Computed properties of KNaLa2Sn4O12 (Pmm2)

This crystal was modelled from KLaTi2O6 (Amm2; itself made from BaTiO3 by substitution) by replacing Ti by Sn, then replacing 50% of the K by Na in an ordered pattern.

How was it computed?
VASP relaxed the cell in PBE, with PBE PAW potentials (O, Na_pv, K_sv, Sn_d, La), a 520 eV cutoff, Gaussian smearing of 0.02 eV. That geometry also served for the hybrid HSE06@PBE (GPAW). A copy was also relaxed with the machine-learned potential SevenNet-l3i5.

Computing times, on virtual CPUs of a shared server
Method | k-points | One run
PBE (VASP) | 4×4×3 | not given
r2SCAN (VASP) | 4×4×3 | not given
HSE06@PBE (GPAW) | 2×2×2 | 14 min on 8 CPUs
SevenNet-l3i5 | n/a | 1.5 s on 1 CPU
One run is the wall time to compute the 20-atom cell from scratch, at fixed geometry with those k-points, plus any analysis of its bands, orbitals and charges, which differs between methods.

A machine-learned potential finds that this structure, once disturbed, distorts and gains at least 18 meV per atom. The relaxed crystal lies within 0.1 Å of the higher symmetry P4/mmm. In a test of crystals so near a higher symmetry, about one in twenty had stopped over 1 meV per atom short of its minimum.

What does the calculation predict?
Property | Method and value
Band gap (eV) | PBE gives 1.23, HSE06@PBE gives 2.82
Formation energy (eV/atom) | PBE gives −2.093, SevenNet-l3i5 gives −2.119
Volume per atom (Å³) | PBE gives 13.76, SevenNet-l3i5 gives 13.58
Harmonic-mean electron mass (m_e) | PBE gives 0.197

In PBE the gap is nearly direct in this ordered cell; the valence edge is mainly O p; the conduction edge is mainly Sn s and O s.

What is known of its stability?
At 0 K, SevenNet-l3i5 finds it unstable, with imaginary vibration at the zone centre (down to 132i cm⁻¹).

Where are the atoms?
Orthorhombic, Pmm2 (No. 25), with a = 5.771 Å, b = 8.262 Å, c = 5.772 Å
O 4i (0.249, 0.283, 0.747), 4i (0.250, 0.283, 0.246), 1a (0, 0, 0.494), 1c (1/2, 0, 0.997), 1b (0, 1/2, 0.498), 1d (1/2, 1/2, 0.996)
Na 1a (0, 0, 0.998)
K 1c (1/2, 0, 0.496)
Sn 2g (0, 0.246, 0.496), 2h (1/2, 0.246, 0.996)
La 1b (0, 1/2, 0.994), 1d (1/2, 1/2, 0.495)